Crystal record: HfTi2C2N (P3m1)

The starting structure is that of TiC (Fm-3m), with 1/3 of the C replaced by N and 1/3 of the Ti replaced by Hf in one ordered arrangement.

Method
The geometry is from r2SCAN (our DFT code, 500 eV cutoff) under symmetry constraints. Values from PBEsol (our DFT code) follow a separate relaxation.

Computing times, on virtual CPUs of a shared AMD EPYC server
Method | k-points | One run
r2SCAN (our DFT code) | 13×13×5 | 46 s on 1 CPU
PBEsol (our DFT code) | 13×13×5 | 26 s on 1 CPU
SCAN (VASP) | 13×13×5 | not given
HSE06 (our DFT code) | 11×11×4 | 50 s on 4 CPUs
HSE12+SOC (our DFT code) | 11×11×4 | 2.6 min on 12 CPUs
RPA@r2SCAN (VASP) | n/a | not given
One run is the wall time to compute the 6-atom cell from scratch, at fixed geometry with those k-points, plus any analysis of its bands, orbitals and charges, which differs between methods. The RPA's time for a cell covers about twenty starts of its program, on the primitive cell and several k-meshes, which count as one run.

The formation energy's elemental references include diamond-cubic C. The plasma energy is the unscreened one, from the bands' slopes on the Fermi surface, which was sampled on a fine grid of its own, and not on the k-mesh. It is not the plasmon's energy, which is shifted by transitions between bands. Among metals that have been measured, Drude fits to optical data mostly come within 10% of such values for simple and noble metals. They are up to about 40% lower for transition metals and their compounds, and lower still for strongly correlated ones. The mean over directions is a root mean square. Spin-orbit coupling can matter with Hf: in tests on metals with 5d elements, it lowered the plasma energy by 5% typically and 17% at most. The resistivity is only the part that phonons cause in a perfect, ordered crystal, by the Boltzmann equation with harmonic phonons and no thermal expansion. In tests, half of 74 compounds measured 1.1 to 2 times r2SCAN's value, or 1.2 to 2.1 times PBEsol's, in part from their defects. A quarter measured more, carbides often several times as much, and a few about a third less than was computed. Spin-orbit coupling is left out, and can matter with Hf: in tests with Ta, W, Re, Ir and Pt, leaving it out put the resistivity 4 to 36% low. The mean over directions is the inverse of the mean conductivity, and is near a polycrystal's value.

Properties
Property | r2SCAN | PBEsol
Formation energy (eV/atom) | −1.373 | −1.274
Volume per atom (Å³) | 10.72 | 10.49
Resistivity from phonons at 300 K (mean over directions), in μΩ cm | 13.3 | 12.3
Drude plasma energy (mean over directions), in eV | 4.97 | 5.02

It has no band gap in r2SCAN, and the states at the Fermi level are mainly Ti d. It has none in HSE06 or HSE12+SOC either.

Stability
At 0 K, r2SCAN finds no imaginary vibration in a supercell of 300 atoms. The RPA's numerical error is about 5 meV per atom in a crystal with a clear gap and 15 in one without, or at times three times that, so it doesn't resolve smaller differences. In RPA@r2SCAN (VASP), at the r2SCAN geometry, this crystal's formation energy from the elements is −1.247 eV/atom.

Structure
The crystal is trigonal (P3m1). Its primitive cell in POSCAR format:
HfTi2C2N
1.0
3.1232 0 0
-1.5616 2.7047 0
0 0 7.6133
C N Ti Hf
2 1 2 1
Direct
0 0 0.4929
0.6667 0.3333 0.1628
0.3333 0.6667 0.8415
0 0 0.0115
0.3333 0.6667 0.3278
0.6667 0.3333 0.6636